Relaxed structures: MgZnO2

In MgZnO2, one O atom in 16 (next to 3 Mg and 2 Zn) was replaced by N, F or Cl. All runs used one cell of 32 atoms, in which the atoms and the lattice relaxed.

N substituting for O (next to 3 Mg and 2 Zn) in MgZnO2 (P-6m2), 1 in 16, spin-polarized, relaxed in PBE (Quantum ESPRESSO):
{"group": "P-6m2", "cell": {"a": 7.047, "c": 8.635}, "sites": [["Mg", "1c", "1/3", "2/3", 0], ["Mg", "1d", "1/3", "2/3", 0.5], ["Mg", "3j", 0.3362, 0.1681, 0], ["Mg", "3k", 0.3324, 0.1662, 0.5], ["N", "1a", 0, 0, 0], ["O", "1b", 0, 0, 0.5], ["O", "2h", "1/3", "2/3", 0.2499], ["O", "3j", 0.5006, 0.0012, 0], ["O", "3k", 0.0003, 0.5001, 0.5], ["O", "6n", 0.3331, 0.1666, 0.2524], ["Zn", "2g", 0, 0, 0.244], ["Zn", "6n", 0.0009, 0.5005, 0.2496]]}

F substituting for O (next to 3 Mg and 2 Zn) in MgZnO2 (P-6m2), 1 in 16, relaxed in PBE (Quantum ESPRESSO):
{"group": "P-6m2", "cell": {"a": 7.039, "c": 8.812}, "sites": [["F", "1a", 0, 0, 0], ["Mg", "1c", "1/3", "2/3", 0], ["Mg", "1d", "1/3", "2/3", 0.5], ["Mg", "3j", 0.3473, 0.1737, 0], ["Mg", "3k", 0.3381, 0.1691, 0.5], ["O", "1b", 0, 0, 0.5], ["O", "2h", "1/3", "2/3", 0.2512], ["O", "3j", 0.0016, 0.5008, 0], ["O", "3k", 0.501, 0.0021, 0.5], ["O", "6n", 0.3283, 0.1642, 0.2441], ["Zn", "2g", 0, 0, 0.2667], ["Zn", "6n", 0.0018, 0.5009, 0.2506]]}

Cl substituting for O (next to 3 Mg and 2 Zn) in MgZnO2 (P-6m2), 1 in 16, relaxed in PBE (Quantum ESPRESSO):
{"group": "P-6m2", "cell": {"a": 7.137, "c": 8.875}, "sites": [["Cl", "1a", 0, 0, 0], ["Mg", "1c", "1/3", "2/3", 0], ["Mg", "1d", "1/3", "2/3", 0.5], ["Mg", "3j", 0.3776, 0.1888, 0], ["Mg", "3k", 0.3415, 0.1708, 0.5], ["O", "1b", 0, 0, 0.5], ["O", "2h", "1/3", "2/3", 0.25], ["O", "3j", 0.0034, 0.5017, 0], ["O", "3k", 0.0009, 0.5004, 0.5], ["O", "6n", 0.3347, 0.1673, 0.2502], ["Zn", "2g", 0, 0, 0.2739], ["Zn", "6n", 0.0034, 0.5017, 0.255]]}
